Relaxed structures: Pb5SeTe4

In Pb5SeTe4, a fraction x of the Pb atoms was replaced by Sn. Every composition used one cell of 10 atoms with 5 of these sites, and the atoms and the lattice relaxed.

Pb5SeTe4 (C2/m), relaxed in r2SCAN (our DFT code):
{"group": "C2/m", "cell": {"a": 15.15, "b": 4.571, "c": 11.192, "beta": 119.48}, "sites": [["Pb", "2d", 0, 0.5, 0.5], ["Pb", "4i", 0.0934, 0, 0.905], ["Pb", "4i", 0.1957, 0.5, 0.2896], ["Se", "2b", 0, 0.5, 0], ["Te", "4i", 0.1042, 0, 0.4038], ["Te", "4i", 0.1965, 0.5, 0.8045]]}

Pb5SeTe4 (C2/m), relaxed in GAM (VASP):
{"group": "C2/m", "cell": {"a": 15.689, "b": 4.73, "c": 11.591, "beta": 119.5}, "sites": [["Pb", "2d", 0, 0.5, 0.5], ["Pb", "4i", 0.0951, 0, 0.9058], ["Pb", "4i", 0.195, 0.5, 0.2905], ["Se", "2b", 0, 0.5, 0], ["Te", "4i", 0.1034, 0, 0.4026], ["Te", "4i", 0.1972, 0.5, 0.8039]]}

Pb5SeTe4 (C2/m), relaxed in revPBE0 (our DFT code):
{"group": "C2/m", "cell": {"a": 15.227, "b": 4.59, "c": 11.238, "beta": 119.48}, "sites": [["Pb", "2d", 0, 0.5, 0.5], ["Pb", "4i", 0.0939, 0, 0.9051], ["Pb", "4i", 0.1956, 0.5, 0.29], ["Se", "2b", 0, 0.5, 0], ["Te", "4i", 0.1042, 0, 0.4038], ["Te", "4i", 0.1966, 0.5, 0.8043]]}

SnPb4SeTe4 (C2/m), relaxed in PBEsol (our DFT code):
{"group": "C2/m", "cell": {"a": 14.874, "b": 4.485, "c": 10.984, "beta": 119.49}, "sites": [["Pb", "4i", 0.0946, 0, 0.9063], ["Pb", "4i", 0.1944, 0.5, 0.291], ["Se", "2b", 0, 0.5, 0], ["Sn", "2d", 0, 0.5, 0.5], ["Te", "4i", 0.101, 0, 0.4066], ["Te", "4i", 0.1943, 0.5, 0.7994]]}

SnPb4SeTe4 (C2/m), relaxed in GAM (VASP):
{"group": "C2/m", "cell": {"a": 15.624, "b": 4.709, "c": 11.54, "beta": 119.5}, "sites": [["Pb", "4i", 0.0956, 0, 0.9061], ["Pb", "4i", 0.1949, 0.5, 0.2923], ["Se", "2b", 0, 0.5, 0], ["Sn", "2d", 0, 0.5, 0.5], ["Te", "4i", 0.1007, 0, 0.4047], ["Te", "4i", 0.1957, 0.5, 0.8001]]}

SnPb4SeTe4 (C2/m), relaxed in revPBE0 (our DFT code):
{"group": "C2/m", "cell": {"a": 15.15, "b": 4.566, "c": 11.185, "beta": 119.49}, "sites": [["Pb", "4i", 0.0952, 0, 0.9059], ["Pb", "4i", 0.1947, 0.5, 0.292], ["Se", "2b", 0, 0.5, 0], ["Sn", "2d", 0, 0.5, 0.5], ["Te", "4i", 0.1008, 0, 0.4059], ["Te", "4i", 0.1949, 0.5, 0.7995]]}

Sn3Pb2SeTe4 (C2/m), relaxed in PBEsol (our DFT code):
{"group": "C2/m", "cell": {"a": 14.743, "b": 4.441, "c": 10.871, "beta": 119.52}, "sites": [["Pb", "4i", 0.1973, 0.5, 0.2899], ["Se", "2b", 0, 0.5, 0], ["Sn", "2d", 0, 0.5, 0.5], ["Sn", "4i", 0.0933, 0, 0.9085], ["Te", "4i", 0.0995, 0, 0.402], ["Te", "4i", 0.1922, 0.5, 0.8068]]}

Sn3Pb2SeTe4 (C2/m), relaxed in GAM (VASP):
{"group": "C2/m", "cell": {"a": 15.497, "b": 4.673, "c": 11.45, "beta": 119.56}, "sites": [["Pb", "4i", 0.1935, 0.5, 0.2894], ["Se", "2b", 0, 0.5, 0], ["Sn", "2d", 0, 0.5, 0.5], ["Sn", "4i", 0.0967, 0, 0.9069], ["Te", "4i", 0.0997, 0, 0.4021], ["Te", "4i", 0.1945, 0.5, 0.8059]]}

Sn3Pb2SeTe4 (C2/m), relaxed in HSE06 (our DFT code):
{"group": "C2/m", "cell": {"a": 14.897, "b": 4.493, "c": 10.998, "beta": 119.51}, "sites": [["Pb", "4i", 0.1964, 0.5, 0.29], ["Se", "2b", 0, 0.5, 0], ["Sn", "2d", 0, 0.5, 0.5], ["Sn", "4i", 0.0943, 0, 0.9076], ["Te", "4i", 0.0995, 0, 0.402], ["Te", "4i", 0.1928, 0.5, 0.8063]]}

Sn3Pb2SeTe4 (C2/m), relaxed in revPBE0 (our DFT code):
{"group": "C2/m", "cell": {"a": 14.998, "b": 4.524, "c": 11.072, "beta": 119.5}, "sites": [["Pb", "4i", 0.1958, 0.5, 0.2897], ["Se", "2b", 0, 0.5, 0], ["Sn", "2d", 0, 0.5, 0.5], ["Sn", "4i", 0.0947, 0, 0.9074], ["Te", "4i", 0.0995, 0, 0.4021], ["Te", "4i", 0.193, 0.5, 0.8062]]}

Sn4PbSeTe4 (Cm), relaxed in PBEsol (our DFT code):
{"group": "Cm", "cell": {"a": 14.661, "b": 4.42, "c": 10.818, "beta": 119.44}, "sites": [["Pb", "2a", 0.0909, 0, 0.904], ["Se", "2a", 0.4987, 0, 0.0054], ["Sn", "2a", 0.0003, 0.5, 0.5], ["Sn", "2a", 0.1922, 0.5, 0.2854], ["Sn", "2a", 0.3034, 0, 0.7063], ["Sn", "2a", 0.4043, 0.5, 0.0955], ["Te", "2a", 0.1065, 0, 0.4062], ["Te", "2a", 0.2011, 0.5, 0.8042], ["Te", "2a", 0.3073, 0, 0.2012], ["Te", "2a", 0.3953, 0.5, 0.5916]]}

Sn4PbSeTe4 (Cm), relaxed in GAM (VASP) (doubtful: it relaxed to a cell whose proportions differ from the given one's by over 8%):
{"group": "Cm", "cell": {"a": 17.243, "b": 4.581, "c": 11.35, "beta": 120.3}, "sites": [["Pb", "2a", 0.4159, 0.5, 0.0902], ["Se", "2a", 0.4724, 0, 0.9813], ["Sn", "2a", 0.0204, 0.5, 0.5033], ["Sn", "2a", 0.1151, 0, 0.9102], ["Sn", "2a", 0.2211, 0.5, 0.3106], ["Sn", "2a", 0.3232, 0, 0.7149], ["Te", "2a", 0.0843, 0, 0.3948], ["Te", "2a", 0.1797, 0.5, 0.8007], ["Te", "2a", 0.2843, 0, 0.1968], ["Te", "2a", 0.3837, 0.5, 0.5971]]}

Sn4PbSeTe4 (Cm), relaxed in HSE06 (our DFT code):
{"group": "Cm", "cell": {"a": 15.112, "b": 4.463, "c": 10.918, "beta": 119.4}, "sites": [["Pb", "2a", 0.4129, 0.5, 0.0944], ["Se", "2a", 0.4893, 0, 0.9876], ["Sn", "2a", 0.0081, 0.5, 0.5023], ["Sn", "2a", 0.1028, 0, 0.9064], ["Sn", "2a", 0.2063, 0.5, 0.3019], ["Sn", "2a", 0.3149, 0, 0.716], ["Te", "2a", 0.0972, 0, 0.4038], ["Te", "2a", 0.1869, 0.5, 0.7986], ["Te", "2a", 0.2926, 0, 0.195], ["Te", "2a", 0.3891, 0.5, 0.5939]]}

Sn4PbSeTe4 (Cm), relaxed in revPBE0 (our DFT code):
{"group": "Cm", "cell": {"a": 15.539, "b": 4.48, "c": 10.991, "beta": 119.61}, "sites": [["Pb", "2a", 0.4142, 0.5, 0.0927], ["Se", "2a", 0.4843, 0, 0.9855], ["Sn", "2a", 0.0119, 0.5, 0.5025], ["Sn", "2a", 0.106, 0, 0.9071], ["Sn", "2a", 0.2106, 0.5, 0.3045], ["Sn", "2a", 0.3173, 0, 0.7156], ["Te", "2a", 0.0938, 0, 0.402], ["Te", "2a", 0.1845, 0.5, 0.7996], ["Te", "2a", 0.2901, 0, 0.1958], ["Te", "2a", 0.3874, 0.5, 0.5948]]}

Sn5SeTe4 (C2/m), relaxed in r2SCAN (our DFT code):
{"group": "C2/m", "cell": {"a": 14.766, "b": 4.458, "c": 10.906, "beta": 119.46}, "sites": [["Se", "2b", 0, 0.5, 0], ["Sn", "2d", 0, 0.5, 0.5], ["Sn", "4i", 0.094, 0, 0.9061], ["Sn", "4i", 0.1959, 0.5, 0.2904], ["Te", "4i", 0.1044, 0, 0.4045], ["Te", "4i", 0.196, 0.5, 0.8044]]}

Sn5SeTe4 (C2/m), relaxed in PBEsol (our DFT code):
{"group": "C2/m", "cell": {"a": 14.579, "b": 4.401, "c": 10.758, "beta": 119.43}, "sites": [["Se", "2b", 0, 0.5, 0], ["Sn", "2d", 0, 0.5, 0.5], ["Sn", "4i", 0.0928, 0, 0.9055], ["Sn", "4i", 0.1959, 0.5, 0.289], ["Te", "4i", 0.1049, 0, 0.4049], ["Te", "4i", 0.1957, 0.5, 0.8048]]}

Sn5SeTe4 (C2/m), relaxed in GAM (VASP):
{"group": "C2/m", "cell": {"a": 15.347, "b": 4.63, "c": 11.349, "beta": 119.49}, "sites": [["Se", "2b", 0, 0.5, 0], ["Sn", "2d", 0, 0.5, 0.5], ["Sn", "4i", 0.097, 0, 0.9091], ["Sn", "4i", 0.1953, 0.5, 0.2931], ["Te", "4i", 0.104, 0, 0.4045], ["Te", "4i", 0.1971, 0.5, 0.8044]]}

Sn5SeTe4 (C2/m), relaxed in HSE06 (our DFT code):
{"group": "C2/m", "cell": {"a": 14.731, "b": 4.453, "c": 10.88, "beta": 119.43}, "sites": [["Se", "2b", 0, 0.5, 0], ["Sn", "2d", 0, 0.5, 0.5], ["Sn", "4i", 0.094, 0, 0.906], ["Sn", "4i", 0.1956, 0.5, 0.2902], ["Te", "4i", 0.1047, 0, 0.4048], ["Te", "4i", 0.1959, 0.5, 0.8044]]}

Sn5SeTe4 (C2/m), relaxed in revPBE0 (our DFT code):
{"group": "C2/m", "cell": {"a": 14.836, "b": 4.477, "c": 10.967, "beta": 119.49}, "sites": [["Se", "2b", 0, 0.5, 0], ["Sn", "2d", 0, 0.5, 0.5], ["Sn", "4i", 0.0945, 0, 0.9065], ["Sn", "4i", 0.1955, 0.5, 0.2907], ["Te", "4i", 0.1046, 0, 0.4049], ["Te", "4i", 0.196, 0.5, 0.8043]]}
